Relaxed structures: FePt2Ni

One point defect at a time was put into FePt2Ni: Fe vacancy; Pt-on-Fe antisite; Pt vacancy. The perfect cell has 32 atoms. Its lattice was held, and the atoms relaxed.

A neutral Fe vacancy in FePt2Ni (P4/mmm), 32-atom cell, spin-polarized, relaxed in PBEsol:
{"group": "I4/mmm", "cell": {"a": 7.624, "c": 14.538}, "sites": [["Fe", "2b", 0, 0, 0.5], ["Fe", "4c", 0, 0.5, 0], ["Fe", "4d", 0, 0.5, 0.25], ["Fe", "4e", 0, 0, 0.248], ["Ni", "8f", 0.25, 0.25, 0.25], ["Ni", "8h", 0.2479, 0.2479, 0.5], ["Pt", "16n", 0, 0.2486, 0.1235], ["Pt", "16n", 0, 0.2497, 0.3748]]}

A neutral Pt-on-Fe antisite in FePt2Ni (P4/mmm), 32-atom cell, spin-polarized, relaxed in PBEsol:
{"group": "I4/mmm", "cell": {"a": 7.624, "c": 14.538}, "sites": [["Fe", "2b", 0, 0, 0.5], ["Fe", "4c", 0, 0.5, 0], ["Fe", "4d", 0, 0.5, 0.25], ["Fe", "4e", 0, 0, 0.2503], ["Ni", "8f", 0.25, 0.25, 0.25], ["Ni", "8h", 0.2487, 0.2487, 0.5], ["Pt", "2a", 0, 0, 0], ["Pt", "16n", 0, 0.2489, 0.3754], ["Pt", "16n", 0, 0.2537, 0.1286]]}

A neutral Pt vacancy in FePt2Ni (P4/mmm), 32-atom cell, spin-polarized, relaxed in PBEsol:
{"group": "Immm", "cell": {"a": 7.624, "b": 7.624, "c": 14.538}, "sites": [["Fe", "8l", 0, 0.2391, 0.3797], ["Fe", "8l", 0, 0.2507, 0.1254], ["Ni", "8m", 0.2482, 0, 0.1244], ["Ni", "8m", 0.2499, 0, 0.3758], ["Pt", "2a", 0, 0, 0], ["Pt", "2b", 0, 0.5, 0.5], ["Pt", "2d", 0, 0.5, 0], ["Pt", "4i", 0, 0, 0.2519], ["Pt", "4j", 0, 0.5, 0.2535], ["Pt", "8k", 0.25, 0.25, 0.25], ["Pt", "8n", 0.2455, 0.2452, 0.5]]}
